Relaxed structures: NaP

Films of NaP with (001) faces were cut to different thicknesses. Each has the bulk's composition, and bare surfaces. The in-plane lattice was held at the bulk's, and all atoms relaxed.

NaP (P212121), relaxed in HSE06 (VASP):
{"group": "P2_12_12_1", "cell": {"a": 5.595, "b": 6.025, "c": 10.087}, "sites": [["Na", "4a", 0.1161, 0.1137, 0.4172], ["Na", "4a", 0.1541, 0.3353, 0.7842], ["P", "4a", 0.1131, 0.5581, 0.5338], ["P", "4a", 0.1522, 0.18, 0.1151]]}

NaP (P212121), relaxed in PBEsol (GPAW):
{"group": "P2_12_12_1", "cell": {"a": 5.61, "b": 5.993, "c": 10.059}, "sites": [["Na", "4a", 0.1152, 0.1143, 0.4184], ["Na", "4a", 0.1556, 0.3315, 0.783], ["P", "4a", 0.1136, 0.5565, 0.5342], ["P", "4a", 0.1529, 0.1778, 0.1171]]}

NaP (P212121), relaxed in r2SCAN (VASP):
{"group": "P2_12_12_1", "cell": {"a": 5.588, "b": 6.001, "c": 10.058}, "sites": [["Na", "4a", 0.116, 0.1125, 0.4172], ["Na", "4a", 0.1555, 0.3351, 0.7844], ["P", "4a", 0.1124, 0.5564, 0.5335], ["P", "4a", 0.1544, 0.1799, 0.1165]]}

The (001) surface of NaP (P212121), 5.0 Å film, relaxed in HSE06 (VASP):
8
Lattice="5.5927 0 0 0 6.0269 0 0 0 17.3687" pbc="T T F"
Na 3.57 2.098 6.64
P 0.799 1.785 7.462
Na 5.015 5.381 8.057
P 2.258 0.314 8.365
P 5.054 2.7 9.003
Na 2.218 3.659 9.311
P 3.595 1.229 9.907
Na 0.774 0.916 10.729

The (001) surface of NaP (P212121), 5.0 Å film, relaxed in PBEsol (GPAW):
8
Lattice="5.61 0 0 0 5.9933 0 0 0 17.3687" pbc="T T F"
Na 3.584 2.115 6.657
P 0.792 1.808 7.459
Na 5.041 5.352 8.037
P 2.262 0.3 8.332
P 5.067 2.697 9.037
Na 2.236 3.638 9.332
P 3.597 1.189 9.91
Na 0.779 0.882 10.712

The (001) surface of NaP (P212121), 5.0 Å film, relaxed in r2SCAN (VASP):
8
Lattice="5.5867 0 0 0 6.0003 0 0 0 17.3687" pbc="T T F"
Na 3.567 2.117 6.657
P 0.788 1.814 7.466
Na 5.025 5.354 8.026
P 2.248 0.306 8.334
P 5.042 2.694 9.034
Na 2.232 3.647 9.342
P 3.582 1.186 9.903
Na 0.774 0.883 10.712

The (001) surface of NaP (P212121), 10.0 Å film, relaxed in HSE06 (VASP):
16
Lattice="5.5927 0 0 0 6.0269 0 0 0 22.3893" pbc="T T F"
Na 3.558 2.147 6.633
P 0.827 1.835 7.453
Na 5.051 5.372 7.985
P 2.239 0.307 8.294
P 5.021 2.659 8.987
Na 2.149 3.689 9.482
P 3.638 1.129 9.836
Na 0.878 0.942 10.829
Na 4.715 3.956 11.56
P 1.955 4.143 12.554
Na 3.444 0.675 12.907
P 0.572 5.673 13.402
P 3.354 3.321 14.096
Na 0.541 2.359 14.404
P 4.766 4.848 14.936
Na 2.035 5.16 15.756

The (001) surface of NaP (P212121), 10.0 Å film, relaxed in PBEsol (GPAW):
16
Lattice="5.61 0 0 0 5.9933 0 0 0 22.3893" pbc="T T F"
Na 3.565 2.167 6.652
P 0.829 1.839 7.453
Na 5.076 5.343 7.984
P 2.248 0.289 8.283
P 5.036 2.653 9.008
Na 2.16 3.664 9.497
P 3.648 1.1 9.853
Na 0.883 0.925 10.82
Na 4.727 3.921 11.569
P 1.962 4.097 12.536
Na 3.45 0.667 12.892
P 0.574 5.65 13.382
P 3.362 3.286 14.106
Na 0.534 2.346 14.405
P 4.781 4.836 14.936
Na 2.045 5.163 15.737

The (001) surface of NaP (P212121), 10.0 Å film, relaxed in r2SCAN (VASP):
16
Lattice="5.5867 0 0 0 6.0003 0 0 0 22.3893" pbc="T T F"
Na 3.569 2.13 6.636
P 0.832 1.845 7.462
Na 5.062 5.352 8.003
P 2.238 0.301 8.3
P 5.018 2.658 9.005
Na 2.166 3.661 9.496
P 3.642 1.113 9.853
Na 0.884 0.941 10.824
Na 4.703 3.941 11.566
P 1.944 4.113 12.536
Na 3.421 0.661 12.893
P 0.569 5.659 13.384
P 3.348 3.301 14.09
Na 0.525 2.352 14.386
P 4.754 4.845 14.927
Na 2.018 5.13 15.753

The (001) surface of NaP (P212121), 15.1 Å film, relaxed in HSE06 (VASP):
24
Lattice="5.5927 0 0 0 6.0269 0 0 0 27.4099" pbc="T T F"
Na 3.548 2.152 6.613
P 0.817 1.84 7.435
Na 5.04 5.38 7.973
P 2.227 0.314 8.28
P 5.009 2.666 8.967
Na 2.142 3.698 9.464
P 3.627 1.137 9.819
Na 0.871 0.985 10.825
Na 4.726 3.97 11.533
P 1.938 4.098 12.542
Na 3.443 0.687 12.867
P 0.623 5.676 13.359
P 3.419 3.364 14.051
Na 0.647 2.327 14.542
P 4.735 4.943 14.868
Na 1.93 5.07 15.877
Na 3.667 2.029 16.585
P 0.831 1.877 17.591
Na 4.939 5.342 17.946
P 2.213 0.347 18.443
P 5.023 2.699 19.13
Na 2.244 3.66 19.437
P 3.613 1.173 19.974
Na 0.752 0.861 20.797

The (001) surface of NaP (P212121), 15.1 Å film, relaxed in PBEsol (GPAW):
24
Lattice="5.61 0 0 0 5.9933 0 0 0 27.4099" pbc="T T F"
Na 3.558 2.164 6.643
P 0.821 1.843 7.446
Na 5.068 5.348 7.984
P 2.237 0.295 8.281
P 5.025 2.658 8.998
Na 2.154 3.672 9.484
P 3.639 1.105 9.848
Na 0.879 0.972 10.83
Na 4.735 3.949 11.544
P 1.936 4.064 12.528
Na 3.446 0.68 12.874
P 0.62 5.657 13.354
P 3.425 3.333 14.055
Na 0.641 2.316 14.536
P 4.741 4.926 14.882
Na 1.93 5.041 15.866
Na 3.684 2.025 16.58
P 0.834 1.892 17.562
Na 4.959 5.318 17.926
P 2.22 0.339 18.411
P 5.042 2.702 19.129
Na 2.263 3.642 19.426
P 3.626 1.154 19.963
Na 0.753 0.832 20.766

The (001) surface of NaP (P212121), 15.1 Å film, relaxed in r2SCAN (VASP):
24
Lattice="5.5867 0 0 0 6.0003 0 0 0 27.4099" pbc="T T F"
Na 3.561 2.148 6.621
P 0.82 1.838 7.436
Na 5.034 5.35 7.972
P 2.225 0.299 8.278
P 5.006 2.654 8.98
Na 2.144 3.66 9.451
P 3.629 1.112 9.832
Na 0.874 0.97 10.823
Na 4.713 3.956 11.53
P 1.922 4.084 12.527
Na 3.435 0.666 12.884
P 0.613 5.662 13.366
P 3.407 3.339 14.044
Na 0.641 2.334 14.526
P 4.715 4.916 14.883
Na 1.92 5.044 15.879
Na 3.668 2.03 16.587
P 0.835 1.888 17.578
Na 4.938 5.34 17.959
P 2.212 0.346 18.43
P 5.019 2.701 19.132
Na 2.241 3.65 19.438
P 3.613 1.162 19.974
Na 0.768 0.852 20.789
